Relaxed structures: LiGaAsI

One point defect at a time was put into LiGaAsI: I-on-Li antisite; As vacancy; Ga interstitial. The perfect cell has 28 atoms. Its lattice was held, and the atoms relaxed.

A neutral I-on-Li antisite in LiGaAsI (R3m), 28-atom cell, relaxed in PBE (GPAW):
{"group": "R3", "cell": {"a": 10.974, "c": 22.483}, "sites": [["As", "3a", 0, 0, 0.2539], ["As", "9b", 0.0506, 0.8113, 0.9682], ["As", "9b", 0.1431, 0.4277, 0.3021], ["Ga", "3a", 0, 0, 0.9364], ["Ga", "9b", 0.0483, 0.8087, 0.6029], ["Ga", "9b", 0.1278, 0.4117, 0.9253], ["I", "3a", 0, 0, 0.3683], ["I", "3a", 0, 0, 0.8066], ["I", "9b", 0.0446, 0.8092, 0.4825], ["I", "9b", 0.1391, 0.4178, 0.7972], ["Li", "9b", 0.0588, 0.8056, 0.0834], ["Li", "9b", 0.1547, 0.4204, 0.4169]]}

A neutral As vacancy in LiGaAsI (R3m), 28-atom cell, spin-polarized, relaxed in PBE (GPAW):
27
Lattice="-3.4427 6.2219 6.7636 -6.861 -4.1479 5.6596 3.394 -2.074 8.9716" pbc="T T T"
I -1.165 0.047 1.981
Ga -3.73 1.978 5.998
Ga -3.645 -1.933 6.058
As -1.228 2.047 6.113
As -1.154 -1.912 6.186
Ga 0.078 0.161 7.259
I -4.637 -1.989 8.835
I -4.63 2.122 8.788
Li -7.294 2.064 9.247
Li -7.307 -1.991 9.305
I -1.196 0.049 9.961
Li -3.865 -4.104 10.218
Li -3.863 0.096 10.412
Li -3.901 4.161 10.44
Li -0.491 -2.024 11.523
Li -0.456 2.126 11.498
As -7.979 2.148 11.772
Ga -7.101 -0.013 12.675
As -4.641 -0.011 12.881
Ga -4.033 -2.359 13.78
As -1.332 1.993 13.946
Ga -3.869 2.133 13.885
As -1.391 -2.107 13.953
Ga -0.052 3.57 15.27
I -8.099 0.033 15.568
I -4.683 -2.055 16.675
I -4.667 2.109 16.716

A neutral Ga interstitial in LiGaAsI (R3m), 28-atom cell, relaxed in PBE (GPAW):
{"group": "R3", "cell": {"a": 10.974, "c": 22.483}, "sites": [["As", "3a", 0, 0, 0.8732], ["As", "9b", 0.0471, 0.814, 0.5324], ["As", "9b", 0.1444, 0.428, 0.8725], ["Ga", "3a", 0, 0, 0.4868], ["Ga", "3a", 0, 0, 0.6103], ["Ga", "9b", 0.0491, 0.8126, 0.1749], ["Ga", "9b", 0.1422, 0.431, 0.5066], ["I", "3a", 0, 0, 0.3645], ["I", "9b", 0.0526, 0.8153, 0.0451], ["I", "9b", 0.1452, 0.431, 0.3773], ["Li", "3a", 0, 0, 0.9873], ["Li", "9b", 0.0514, 0.7965, 0.6519], ["Li", "9b", 0.1322, 0.4179, 0.9855]]}
